Relaxed structures: NiSiO3

Films of NiSiO3 with (001) faces were cut to different thicknesses. Each has the bulk's composition, and bare surfaces. Indices refer to the conventional cell of the ordered crystal (C2/c). The in-plane lattice was held at the bulk's, and all atoms relaxed.

NiSiO3 (C2/c), spin-polarized, relaxed in r2SCAN+rVV10:
{"group": "C2/c", "cell": {"a": 9.953, "b": 8.716, "c": 5.266, "beta": 112.6}, "sites": [["Ni", "4e", 0, 0.0938, 0.75], ["Ni", "4e", 0, 0.2568, 0.25], ["O", "8f", 0.1167, 0.0912, 0.1657], ["O", "8f", 0.1236, 0.2489, 0.656], ["O", "8f", 0.1505, 0.4722, 0.3804], ["Si", "8f", 0.2065, 0.4094, 0.7002]]}

The (001) surface of NiSiO3 (C2/c), 4.9 Å film, spin-polarized, relaxed in HSE06:
20
Lattice="6.6667 -0.0006 0 -0.8559 6.6115 0 0 0 16.6721" pbc="T T F"
O 1.923 4.809 6.569
O 5.844 5.432 6.728
Ni -0.019 0.941 7.08
Si 0.479 4.505 7.18
Ni 3.789 5.056 7.165
O 4.727 0.554 7.286
O 1.958 0.751 7.34
O 0.123 2.935 7.474
Si 3.424 1.345 7.778
O 3.619 2.924 7.835
O 0.639 5.053 8.837
Si 1.689 0.02 8.894
O 4.134 5.041 9.199
O 3.156 0.613 9.332
O 0.386 0.81 9.386
Ni 0.469 2.92 9.508
Si 3.778 3.471 9.492
Ni 5.133 0.423 9.592
O 5.08 2.544 9.945
O 2.335 3.167 10.104

The (001) surface of NiSiO3 (C2/c), 4.9 Å film, spin-polarized, relaxed in PBEsol:
20
Lattice="6.6248 -0.0004 0 -0.8504 6.57 0 0 0 16.6721" pbc="T T F"
O 1.858 4.744 6.648
O 5.712 5.35 6.735
O 4.517 0.498 6.781
Ni 3.692 5.052 7.13
Ni 6.395 0.86 7.154
Si 0.396 4.49 7.297
O 1.778 0.791 7.457
Si 3.383 1.262 7.64
O 0.071 2.884 7.62
O 3.663 2.857 7.752
O 0.568 5.069 8.92
Si 1.699 0.094 9.032
O 4.16 5.042 9.052
O 3.304 0.565 9.215
Si 3.835 3.436 9.375
Ni 5.311 0.496 9.518
Ni 0.539 2.875 9.542
O 0.565 0.859 9.892
O 5.144 2.576 9.937
O 2.373 3.182 10.024

The (001) surface of NiSiO3 (C2/c), 4.9 Å film, spin-polarized, relaxed in r2SCAN:
20
Lattice="6.6404 -0.0058 0 -0.8578 6.5847 0 0 0 16.6721" pbc="T T F"
O 1.911 4.778 6.57
O 5.805 5.393 6.725
Ni -0.018 0.913 7.095
Si 0.466 4.47 7.183
Ni 3.767 5.028 7.165
O 4.709 0.538 7.284
O 1.949 0.738 7.334
O 0.105 2.903 7.479
Si 3.409 1.341 7.773
O 3.609 2.921 7.831
O 0.625 5.019 8.841
Si 1.683 0.014 8.899
O 4.13 5.037 9.194
O 3.143 0.617 9.338
O 0.383 0.817 9.388
Ni 0.467 2.912 9.507
Si 3.768 3.469 9.489
Ni 5.11 0.442 9.578
O 5.069 2.541 9.947
O 2.323 3.162 10.102

The (001) surface of NiSiO3 (C2/c), 4.9 Å film, spin-polarized, relaxed in r2SCAN+rVV10:
20
Lattice="6.6109 -0.0023 0 -0.8504 6.5559 0 0 0 16.6721" pbc="T T F"
O 1.906 4.752 6.564
O 5.776 5.37 6.721
Ni -0.02 0.901 7.089
Si 0.464 4.444 7.179
Ni 3.754 5.005 7.164
O 4.685 0.537 7.269
O 1.937 0.732 7.335
O 0.097 2.88 7.479
Si 3.394 1.34 7.769
O 3.596 2.919 7.834
O 0.624 4.989 8.839
Si 1.676 0.012 8.903
O 4.122 5.028 9.193
O 3.134 0.62 9.337
O 0.385 0.815 9.403
Ni 0.466 2.903 9.508
Si 3.756 3.464 9.493
Ni 5.091 0.45 9.584
O 5.055 2.536 9.951
O 2.314 3.156 10.108

The (001) surface of NiSiO3 (C2/c), 7.3 Å film, spin-polarized, relaxed in HSE06:
30
Lattice="6.6667 -0.0006 0 -0.8559 6.6115 0 0 0 19.1031" pbc="T T F"
O 1.921 4.864 6.56
O 2.041 1.111 6.735
Ni 3.746 5.303 6.719
O 5.781 5.439 6.715
Ni 0.144 1.011 7.076
Si 0.46 4.566 7.202
O 4.66 0.564 7.464
O 0.101 3.005 7.511
Si 3.226 1.343 7.71
O 3.627 2.939 8.012
O 0.641 4.998 8.834
O 0.273 0.804 9.066
O 2.867 0.607 9.275
Si 3.96 3.451 9.525
Ni 5.007 0.46 9.552
Ni 0.409 2.815 9.552
Si 0.585 6.418 9.578
O 4.571 4.969 9.828
O 5.1 2.421 10.037
O 2.544 3.325 10.27
O 0.119 6.022 11.091
Si 5.254 5.419 11.393
O 5.154 0.129 11.639
O 0.637 2.534 11.593
Si 2.139 3.09 11.901
Ni 5.321 2.32 12.027
O 3.178 1.867 12.388
O 5.177 4.214 12.368
Ni 2.449 6.443 12.384
O 2.248 4.577 12.543

The (001) surface of NiSiO3 (C2/c), 7.3 Å film, spin-polarized, relaxed in PBEsol:
30
Lattice="6.6248 -0.0004 0 -0.8504 6.57 0 0 0 19.1031" pbc="T T F"
O 1.952 4.82 6.595
O 2.017 1.047 6.726
Ni 3.734 5.277 6.753
O 5.747 5.422 6.764
Ni 0.15 0.952 7.13
Si 0.47 4.533 7.241
O 4.677 0.555 7.466
O 0.117 2.953 7.525
Si 3.217 1.313 7.705
O 3.615 2.923 7.961
O 0.649 4.938 8.883
O 0.267 0.811 9.09
O 2.868 0.612 9.285
Si 3.932 3.45 9.477
Ni 4.974 0.455 9.552
Ni 0.405 2.795 9.552
Si 0.601 6.377 9.626
O 4.548 4.957 9.819
O 5.079 2.404 10.013
O 2.498 3.312 10.22
O 0.12 5.995 11.142
Si 5.199 5.393 11.398
O 5.11 0.174 11.638
O 0.599 2.53 11.578
Si 2.12 3.083 11.863
Ni 5.235 2.305 11.974
O 3.175 1.86 12.34
Ni 2.439 6.416 12.35
O 5.089 4.17 12.377
O 2.215 4.589 12.509

The (001) surface of NiSiO3 (C2/c), 7.3 Å film, spin-polarized, relaxed in r2SCAN:
30
Lattice="6.6404 -0.0058 0 -0.8578 6.5847 0 0 0 19.1031" pbc="T T F"
O 1.923 4.841 6.584
O 2.024 1.089 6.733
Ni 3.734 5.275 6.741
O 5.751 5.415 6.74
Ni 0.13 0.988 7.092
Si 0.454 4.542 7.221
O 4.657 0.566 7.461
O 0.091 2.979 7.513
Si 3.215 1.335 7.702
O 3.611 2.934 7.991
O 0.64 4.965 8.854
O 0.275 0.802 9.077
O 2.867 0.61 9.278
Si 3.941 3.447 9.505
Ni 4.984 0.452 9.552
Ni 0.407 2.805 9.552
Si 0.59 6.392 9.598
O 4.555 4.957 9.825
O 5.078 2.411 10.026
O 2.52 3.313 10.249
O 0.124 5.999 11.112
Si 5.23 5.395 11.401
O 5.139 0.142 11.642
O 0.621 2.514 11.59
Si 2.124 3.074 11.882
Ni 5.281 2.291 12.011
O 3.168 1.854 12.363
O 5.139 4.183 12.37
Ni 2.43 6.421 12.362
O 2.231 4.57 12.519

The (001) surface of NiSiO3 (C2/c), 7.3 Å film, spin-polarized, relaxed in r2SCAN+rVV10:
30
Lattice="6.6109 -0.0023 0 -0.8504 6.5559 0 0 0 19.1031" pbc="T T F"
O 1.92 4.819 6.589
O 2.011 1.085 6.732
Ni 3.726 5.243 6.756
O 5.724 5.396 6.751
Ni 0.12 0.978 7.097
Si 0.455 4.518 7.228
O 4.643 0.567 7.46
O 0.082 2.961 7.518
Si 3.203 1.337 7.698
O 3.598 2.937 7.982
O 0.645 4.937 8.862
O 0.274 0.798 9.081
O 2.862 0.615 9.278
Si 3.925 3.441 9.5
Ni 4.961 0.451 9.552
Ni 0.409 2.796 9.552
Si 0.598 6.365 9.603
O 4.543 4.946 9.825
O 5.056 2.403 10.022
O 2.502 3.305 10.241
O 0.14 5.976 11.121
Si 5.215 5.377 11.405
O 5.117 0.15 11.643
O 0.615 2.493 11.586
Si 2.112 3.062 11.875
Ni 5.254 2.273 12.007
Ni 2.411 6.399 12.347
O 3.157 1.845 12.352
O 5.118 4.163 12.371
O 2.222 4.553 12.514

The (001) surface of NiSiO3 (C2/c), 9.7 Å film, spin-polarized, relaxed in HSE06:
40
Lattice="6.6667 -0.0006 0 -0.8559 6.6115 0 0 0 21.5342" pbc="T T F"
O 1.865 0.941 6.641
O 1.787 4.793 6.592
O 5.679 5.42 6.606
Ni -0.031 0.846 6.933
Ni 3.645 5.131 7.008
Si 0.302 4.524 7.078
O -0.126 2.94 7.259
O 4.55 0.511 7.372
Si 3.06 1.145 7.606
O 3.303 2.709 8.02
O 0.343 4.853 8.817
O 0.152 0.749 9.037
O 3.957 4.946 9.04
Ni 0.048 2.807 9.149
O 2.753 0.421 9.165
Si 3.692 3.423 9.416
Ni 4.905 0.266 9.459
Si 0.462 6.318 9.509
O 4.973 2.604 10.063
O 2.378 3.226 10.416
O 0.327 6.115 11.119
O 5.254 0.126 11.472
Si 2.242 3.023 12.025
Ni 5.322 2.464 12.075
Si 5.679 5.918 12.118
O 0.807 2.309 12.369
Ni 2.657 6.535 12.385
O 3.408 1.981 12.497
O 5.414 4.395 12.494
O 2.361 4.489 12.717
O 0.257 0.021 13.514
Si 0.5 1.585 13.928
O 5.677 2.218 14.162
O 2.831 6.401 14.275
Ni 5.726 4.209 14.526
Si 2.403 4.817 14.456
Ni 3.592 1.884 14.601
O 1.696 1.789 14.894
O 3.692 3.921 14.928
O 0.917 4.549 14.942

The (001) surface of NiSiO3 (C2/c), 9.7 Å film, spin-polarized, relaxed in PBEsol:
40
Lattice="6.6248 -0.0004 0 -0.8504 6.57 0 0 0 21.5342" pbc="T T F"
O 1.856 0.894 6.623
O 1.827 4.76 6.572
O 5.648 5.383 6.616
Ni -0.014 0.81 6.984
Ni 3.63 5.103 7.044
Si 0.333 4.496 7.089
O -0.062 2.882 7.246
O 4.559 0.498 7.372
Si 3.052 1.133 7.606
O 3.305 2.715 7.983
O 0.37 4.793 8.819
O 0.125 0.741 9.03
O 3.989 4.943 9.038
Ni -0.013 2.775 9.127
O 2.742 0.431 9.172
Si 3.677 3.411 9.405
Ni 4.857 0.296 9.489
Si 0.457 6.268 9.522
O 4.933 2.538 10.07
O 2.364 3.227 10.404
O 0.324 6.056 11.13
O 5.229 0.175 11.464
Ni 5.306 2.417 12.045
Si 2.231 3.015 12.012
Si 5.635 5.872 12.129
O 0.795 2.282 12.362
Ni 2.701 6.508 12.408
O 3.413 1.972 12.504
O 5.323 4.339 12.496
O 2.317 4.49 12.715
O -0.617 6.568 13.552
Si 0.486 1.58 13.928
O 5.604 2.215 14.162
O 2.749 6.401 14.289
Si 2.354 4.787 14.445
Ni 5.683 4.18 14.49
Ni 3.552 1.903 14.55
O 1.682 1.819 14.912
O 3.665 3.899 14.918
O 0.861 4.523 14.963

The (001) surface of NiSiO3 (C2/c), 9.7 Å film, spin-polarized, relaxed in r2SCAN:
40
Lattice="6.6404 -0.0058 0 -0.8578 6.5847 0 0 0 21.5342" pbc="T T F"
O 1.846 0.942 6.646
O 1.779 4.78 6.635
O 5.647 5.392 6.655
Ni -0.041 0.849 6.982
Si 0.295 4.503 7.129
Ni 3.631 5.104 7.051
O -0.132 2.918 7.318
O 4.542 0.514 7.378
Si 3.052 1.157 7.6
O 3.304 2.73 7.987
O 0.348 4.834 8.868
O 0.155 0.755 9.07
O 3.947 4.947 9.088
O 2.753 0.448 9.175
Ni 0.087 2.798 9.22
Si 3.673 3.412 9.406
Ni 4.876 0.308 9.483
Si 0.471 6.306 9.543
O 4.938 2.554 10.046
O 2.331 3.181 10.374
O 0.356 6.12 11.16
O 5.247 0.156 11.488
Si 2.215 2.994 11.991
Ni 5.308 2.402 12.051
Si 5.653 5.883 12.128
Ni 2.599 6.502 12.314
O 0.791 2.268 12.36
O 5.379 4.347 12.446
O 3.389 1.96 12.464
O 2.338 4.467 12.666
O -0.618 6.571 13.548
Si 0.492 1.559 13.934
O 5.642 2.196 14.156
O 2.818 6.383 14.216
Si 2.391 4.798 14.405
Ni 5.695 4.19 14.483
Ni 3.585 1.867 14.553
O 1.697 1.774 14.888
O 3.68 3.903 14.879
O 0.907 4.52 14.899

The (001) surface of NiSiO3 (C2/c), 9.7 Å film, spin-polarized, relaxed in r2SCAN+rVV10:
40
Lattice="6.6109 -0.0023 0 -0.8504 6.5559 0 0 0 21.5342" pbc="T T F"
O 1.835 0.947 6.649
O 1.775 4.767 6.661
O 5.62 5.374 6.683
Ni -0.046 0.854 7.004
Ni 3.624 5.08 7.075
Si 0.295 4.482 7.157
O 4.529 0.521 7.385
O -0.137 2.903 7.355
Si 3.043 1.166 7.598
O 3.298 2.742 7.974
O 0.355 4.817 8.896
O 0.161 0.762 9.092
O 3.932 4.942 9.118
O 2.751 0.466 9.181
Ni 0.116 2.793 9.261
Si 3.656 3.403 9.407
Ni 4.854 0.333 9.494
Si 0.485 6.29 9.561
O 4.912 2.533 10.041
O 2.295 3.152 10.353
O 0.385 6.11 11.182
O 5.228 0.171 11.494
Ni 5.286 2.371 12.04
Si 2.194 2.972 11.973
Si 5.634 5.857 12.127
Ni 2.564 6.469 12.273
O 3.369 1.944 12.442
O 0.778 2.24 12.353
O 5.358 4.318 12.416
O 2.325 4.445 12.638
O -0.618 6.52 13.56
Si 0.487 1.54 13.936
O 5.611 2.183 14.15
O 2.816 6.359 14.179
Si 2.384 4.78 14.377
Ni 3.576 1.852 14.53
Ni 5.666 4.18 14.459
O 1.695 1.759 14.885
O 3.67 3.886 14.852
O 0.905 4.495 14.873
